Relaxed structures: CuIn4AlO8

One point defect at a time was put into CuIn4AlO8: O vacancy (next to 1 Cu and 3 In); Cu-on-In antisite. The perfect cell has 28 atoms. Its lattice was held, and the atoms relaxed.

CuIn4AlO8 (F-43m), spin-polarized, relaxed in r2SCAN:
{"group": "F-43m", "cell": {"a": 8.867}, "sites": [["Al", "4a", 0, 0, 0], ["Cu", "4d", 0.25, 0.25, 0.75], ["In", "16e", 0.1235, 0.1235, 0.3765], ["O", "16e", 0.1175, 0.1175, 0.6175], ["O", "16e", 0.1218, 0.1218, 0.1218]]}

CuIn4AlO8 (F-43m), spin-polarized, relaxed in r2SCAN+D3(BJ)-ATM:
{"group": "F-43m", "cell": {"a": 8.853}, "sites": [["Al", "4a", 0, 0, 0], ["Cu", "4d", 0.25, 0.25, 0.75], ["In", "16e", 0.1236, 0.1236, 0.3764], ["O", "16e", 0.1176, 0.1176, 0.6176], ["O", "16e", 0.1218, 0.1218, 0.1218]]}

A neutral O vacancy (next to 1 Cu and 3 In) in CuIn4AlO8 (F-43m), 28-atom cell, spin-polarized, relaxed in r2SCAN:
27
Lattice="4.4335 0 4.4335 4.4335 0 -4.4335 0 8.8669 0" pbc="T T T"
Al 4.418 0.063 -4.418
In 3.536 5.746 -3.536
O 5.488 1.151 -3.316
In 5.466 3.359 -3.265
O 3.347 3.53 -3.347
O 3.334 7.86 -3.334
Cu 6.596 6.565 -2.162
Cu 2.097 2.322 -2.097
In 1.358 4.731 -1.358
O 3.421 5.518 -1.153
In 5.511 0.998 -1.078
O 7.749 1.151 -1.054
O 5.509 3.345 -1.076
O 3.368 1.061 -1.044
In 7.698 3.359 -1.033
In 3.199 7.739 -0.987
O 5.385 7.758 -0.952
O 1.047 7.937 -1.047
Al 4.453 4.468 -0.02
O 1.183 5.442 0.872
O 5.586 5.518 1.013
O 5.477 1.061 1.066
In 3.348 1.175 1.085
O 3.356 3.382 1.078
O 3.305 7.903 1.129
In 5.421 7.739 1.234
O 3.561 5.442 3.251

A neutral O vacancy (next to 1 Cu and 3 In) in CuIn4AlO8 (F-43m), 28-atom cell, spin-polarized, relaxed in PBEsol:
27
Lattice="4.4337 0 4.4337 4.4337 0 -4.4337 0 8.8674 0" pbc="T T T"
Al 4.419 0.073 -4.419
In 3.541 5.765 -3.541
O 5.49 1.165 -3.317
In 5.458 3.373 -3.25
O 3.328 3.535 -3.328
O 3.329 7.873 -3.329
Cu 2.176 2.276 -2.176
Cu 6.607 6.56 -2.173
In 1.371 4.691 -1.371
O 3.411 5.515 -1.151
In 5.517 0.981 -1.083
O 3.366 1.062 -1.051
O 7.751 1.165 -1.056
O 5.501 3.341 -1.067
In 7.684 3.373 -1.024
In 3.193 7.734 -0.98
O 5.393 7.734 -0.959
O 1.044 7.936 -1.044
Al 4.447 4.47 -0.014
O 1.19 5.462 0.895
O 5.585 5.515 1.023
O 5.485 1.062 1.068
In 3.351 1.185 1.083
O 3.348 3.387 1.086
O 3.29 7.901 1.144
In 5.414 7.734 1.241
O 3.539 5.462 3.244

A neutral O vacancy (next to 1 Cu and 3 In) in CuIn4AlO8 (F-43m), 28-atom cell, spin-polarized, relaxed in r2SCAN+D3(BJ)-ATM:
27
Lattice="4.4264 0 4.4264 4.4264 0 -4.4264 0 8.8529 0" pbc="T T T"
Al 4.41 0.058 -4.41
In 3.528 5.731 -3.528
O 5.479 1.144 -3.31
In 5.461 3.349 -3.268
O 3.342 3.519 -3.342
O 3.327 7.844 -3.327
Cu 6.584 6.561 -2.157
Cu 2.072 2.331 -2.072
In 1.352 4.741 -1.352
O 3.419 5.51 -1.154
In 5.5 1.005 -1.073
O 7.737 1.144 -1.053
O 5.504 3.339 -1.078
O 3.357 1.063 -1.042
In 7.695 3.349 -1.035
In 3.197 7.729 -0.99
O 5.379 7.751 -0.953
O 1.045 7.915 -1.045
Al 4.449 4.459 -0.023
O 1.183 5.433 0.87
O 5.58 5.51 1.007
O 5.469 1.063 1.069
In 3.34 1.168 1.086
O 3.353 3.377 1.074
O 3.301 7.885 1.125
In 5.416 7.729 1.23
O 3.557 5.433 3.243

A neutral Cu-on-In antisite in CuIn4AlO8 (F-43m), 28-atom cell, spin-polarized, relaxed in r2SCAN:
28
Lattice="4.4335 0 4.4335 4.4335 0 -4.4335 0 8.8669 0" pbc="T T T"
O 3.356 7.765 -3.33
Cu 2.285 2.286 -2.149
O 5.48 3.365 -1.105
O 3.313 5.516 -1.121
O 1.104 7.765 -1.078
In 3.346 7.788 -1.087
O 3.43 1.073 -1.003
In 5.611 1.159 -1.04
O 5.485 7.834 -1.034
Al 4.397 4.406 -0.036
Al 0.015 8.863 0.015
O 7.8 3.348 0.978
O 3.328 3.365 1.046
O 1.002 5.487 1.002
In 7.726 5.478 1.038
O 5.522 1.042 1.088
O 1.109 1.07 1.109
In 1.098 3.332 1.098
O 5.489 5.516 1.055
O 3.4 7.834 1.052
In 5.537 7.777 1.104
In 3.394 1.159 1.178
Cu 2.224 6.63 2.224
O 3.333 5.507 3.333
In 5.472 5.478 3.292
O 3.369 0.99 3.369
O 5.412 3.348 3.366
Cu 3.367 3.392 3.367

A neutral Cu-on-In antisite in CuIn4AlO8 (F-43m), 28-atom cell, spin-polarized, relaxed in PBEsol:
28
Lattice="4.4337 0 4.4337 4.4337 0 -4.4337 0 8.8674 0" pbc="T T T"
O 3.352 7.766 -3.34
Cu 2.28 2.286 -2.154
O 5.483 3.363 -1.104
O 3.312 5.525 -1.122
O 1.094 7.766 -1.081
In 3.345 7.787 -1.089
O 3.417 1.076 -1.016
In 5.606 1.164 -1.042
O 5.5 7.833 -1.049
Al 0.015 0.009 0.015
Al 4.397 4.407 -0.037
O 7.794 3.335 0.997
O 3.33 3.363 1.05
O 1.012 5.497 1.012
In 7.727 5.475 1.038
O 1.112 1.078 1.112
O 5.53 1.052 1.096
In 1.104 3.339 1.104
O 5.49 5.521 1.057
O 3.385 7.833 1.066
In 5.535 7.779 1.101
In 3.392 1.164 1.172
Cu 2.223 6.629 2.223
O 3.323 5.433 3.323
In 5.472 5.475 3.293
O 3.375 1.051 3.375
O 5.431 3.335 3.36
Cu 3.375 3.371 3.375

A neutral Cu-on-In antisite in CuIn4AlO8 (F-43m), 28-atom cell, spin-polarized, relaxed in r2SCAN+D3(BJ)-ATM:
28
Lattice="4.4264 0 4.4264 4.4264 0 -4.4264 0 8.8529 0" pbc="T T T"
O 3.351 7.752 -3.324
Cu 2.281 2.282 -2.146
O 5.474 3.36 -1.103
O 3.308 5.506 -1.119
O 1.102 7.752 -1.075
In 3.341 7.776 -1.086
O 3.425 1.073 -1.001
In 5.604 1.157 -1.037
O 5.478 7.82 -1.033
Al 4.391 4.399 -0.035
Al 0.016 8.848 0.016
O 7.785 3.341 0.975
O 3.323 3.36 1.047
O 1.002 5.479 1.002
In 7.713 5.469 1.037
O 5.516 1.041 1.089
O 1.108 1.068 1.108
In 1.095 3.324 1.095
O 5.48 5.507 1.053
O 3.394 7.82 1.051
In 5.529 7.764 1.102
In 3.389 1.157 1.177
Cu 2.219 6.62 2.219
O 3.327 5.501 3.327
In 5.463 5.469 3.287
O 3.364 0.988 3.364
O 5.401 3.341 3.358
Cu 3.358 3.387 3.358
